Relaxed structures: Zr2Co2Sn

The outermost plane of Co on both faces of a (100) film of Zr2Co2Sn was replaced by Mn, Fe or Ir. The film has 15 atoms in its cell. They relaxed, at the in-plane lattice that an earlier step gave it.

A (100) film of Zr2Co2Sn, about 11 Å thick (on the ordered crystal's own axes), relaxed in PBEsol:
15
Lattice="7.0805 0 0 0 3.2681 0 0 0 22.4715" pbc="T T F"
Zr 4.505 0 6.683
Co 2.537 1.634 6.905
Sn 7.031 1.634 7.631
Co 4.434 1.634 8.538
Zr 2.306 0 8.925
Zr 5.877 0 10.056
Co 0.866 1.634 10.313
Sn 3.54 1.634 11.236
Co 6.214 1.634 12.159
Zr 1.204 0 12.416
Zr 4.775 0 13.547
Co 2.646 1.634 13.933
Sn 0.049 1.634 14.841
Co 4.543 1.634 15.566
Zr 2.576 0 15.788

A (100) film of Zr2Co2Sn, about 11 Å thick (on the ordered crystal's own axes), relaxed in r2SCAN:
15
Lattice="7.0805 0 0 0 3.2681 0 0 0 22.4715" pbc="T T F"
Zr 4.524 0 6.608
Co 2.556 1.634 6.812
Sn 7.045 1.634 7.592
Co 4.442 1.634 8.486
Zr 2.325 0 8.882
Zr 5.884 0 10.044
Co 0.885 1.634 10.304
Sn 3.54 1.634 11.236
Co 6.196 1.634 12.167
Zr 1.196 0 12.428
Zr 4.756 0 13.59
Co 2.639 1.634 13.986
Sn 0.036 1.634 14.88
Co 4.525 1.634 15.659
Zr 2.557 0 15.863

A (100) film of Zr2Co2Sn, about 11 Å thick (on the ordered crystal's own axes), with Mn for the outermost Co, spin-polarized, relaxed in PBEsol:
15
Lattice="7.0805 0 0 0 3.2681 0 0 0 22.1063" pbc="T T F"
Mn 2.549 1.634 6.301
Zr 4.812 0 6.488
Sn 0.063 1.634 7.529
Co 4.392 1.634 8.259
Zr 2.389 0 8.752
Zr 5.887 0 9.893
Co 0.903 1.634 10.145
Sn 3.54 1.634 11.053
Co 6.177 1.634 11.961
Zr 1.194 0 12.213
Zr 4.691 0 13.354
Co 2.689 1.634 13.847
Sn 7.017 1.634 14.578
Zr 2.269 0 15.618
Mn 4.532 1.634 15.805

A (100) film of Zr2Co2Sn, about 11 Å thick (on the ordered crystal's own axes), with Fe for the outermost Co, spin-polarized, relaxed in PBEsol:
15
Lattice="7.0805 0 0 0 3.2681 0 0 0 22.1063" pbc="T T F"
Zr 4.616 0 6.466
Fe 2.563 1.634 6.654
Sn 7.072 1.634 7.463
Co 4.442 1.634 8.309
Zr 2.331 0 8.742
Zr 5.88 0 9.885
Co 0.88 1.634 10.141
Sn 3.54 1.634 11.053
Co 6.2 1.634 11.966
Zr 1.2 0 12.222
Zr 4.75 0 13.364
Co 2.638 1.634 13.797
Sn 0.008 1.634 14.643
Fe 4.518 1.634 15.452
Zr 2.464 0 15.641

A (100) film of Zr2Co2Sn, about 11 Å thick (on the ordered crystal's own axes), with Fe for the outermost Co, spin-polarized, relaxed in r2SCAN (doubtful):
15
Lattice="7.0805 0 0 0 3.2681 0 0 0 22.1063" pbc="T T F"
Zr 4.929 0 6.241
Fe 2.76 1.634 6.471
Sn 0.096 1.634 7.408
Co 4.405 1.634 8.153
Zr 2.354 0 8.718
Zr 5.914 0 9.843
Co 0.909 1.634 10.144
Sn 3.54 1.634 11.053
Co 6.172 1.634 11.962
Zr 1.166 0 12.263
Zr 4.726 0 13.388
Co 2.675 1.634 13.954
Sn 6.985 1.634 14.699
Fe 4.321 1.634 15.636
Zr 2.152 0 15.865

A (100) film of Zr2Co2Sn, about 11 Å thick (on the ordered crystal's own axes), with Ir for the outermost Co, relaxed in PBEsol:
15
Lattice="7.0805 0 0 0 3.2681 0 0 0 22.1063" pbc="T T F"
Zr 4.608 0 6.455
Ir 2.551 1.634 6.547
Sn 7.015 1.634 7.487
Co 4.438 1.634 8.368
Zr 2.327 0 8.748
Zr 5.867 0 9.873
Co 0.873 1.634 10.125
Sn 3.54 1.634 11.053
Co 6.207 1.634 11.981
Zr 1.214 0 12.233
Zr 4.754 0 13.359
Co 2.643 1.634 13.739
Sn 0.065 1.634 14.619
Ir 4.53 1.634 15.559
Zr 2.472 0 15.651

A (100) film of Zr2Co2Sn, about 11 Å thick (on the ordered crystal's own axes), with Ir for the outermost Co, relaxed in r2SCAN:
15
Lattice="7.0805 0 0 0 3.2681 0 0 0 22.1063" pbc="T T F"
Zr 4.627 0 6.385
Ir 2.567 1.634 6.466
Sn 7.029 1.634 7.447
Co 4.447 1.634 8.322
Zr 2.339 0 8.708
Zr 5.873 0 9.859
Co 0.889 1.634 10.115
Sn 3.54 1.634 11.053
Co 6.191 1.634 11.992
Zr 1.208 0 12.248
Zr 4.741 0 13.398
Co 2.634 1.634 13.785
Sn 0.051 1.634 14.659
Ir 4.514 1.634 15.64
Zr 2.454 0 15.721
